Monoclinic SnSiGe2O8 from first principles

SnSiGe2O8 was built from SnSi3O8 (P2/m; itself made from SiO2 by substitution) by replacing 66.7% of the Si by Ge in an ordered pattern.

Structure relaxed by PBE in our DFT code. Also run on that structure: revTPSS (VASP). Relaxed separately: the machine-learned potential SevenNet-0.

Computing times, on virtual CPUs of a shared Intel Xeon (Granite Rapids) server
Method | k-points | One run
PBE (our DFT code) | 6×10×3 | 88 s on 1 CPU
revTPSS (VASP) | 6×10×3 | not given
SevenNet-0 | n/a | under 1 s on 1 CPU
One run is the wall time to compute the 12-atom cell from scratch, at fixed geometry with those k-points, plus any analysis of its bands, orbitals and charges, which differs between methods.

The crystal is monoclinic (P2/m). Its primitive cell in extended XYZ format, in Å:
12
Lattice="4.4752 0 -0.0091 0 -2.9433 0 0.0189 0 -9.0882" pbc="T T T"
O 3.189 0 -5.802
O 0.833 -1.472 -5.343
O 1.427 0 -7.509
O 3.531 -1.472 -8.112
O 3.067 0 -1.588
O 0.963 -1.472 -0.985
O 1.305 0 -3.296
O 3.661 -1.472 -3.755
Ge 2.258 -1.472 -6.65
Ge 2.236 -1.472 -2.447
Si 0.009 0 -4.544
Sn 0 0 0

Si has 6 O at 1.80 to 1.87 Å; Sn has 6 O at 2.02 to 2.12 Å; Ge has 6 O at 1.90 to 1.94 Å.

At 0 K, PBE finds no imaginary vibration at the zone centre. Its PBE energy of mixing from SnSi3O8 and SnGe3O8 in the P2/m structure is +12 meV/atom.

Band gap (eV): PBE gives 1.44, revTPSS gives 1.58
Formation energy (eV/atom): PBE gives −1.767, SevenNet-0 gives −1.845
Volume per atom (Å³): PBE gives 9.98, SevenNet-0 gives 9.99
Bulk modulus (GPa): PBE gives 209, SevenNet-0 gives 221
Harmonic-mean electron mass (m_e): PBE gives 0.240, revTPSS gives 0.232
Harmonic-mean hole mass (m_e): PBE gives 1.49, revTPSS gives 1.41

In PBE the gap is direct; the valence edge is mainly O p; the conduction edge is mainly Ge s and O s.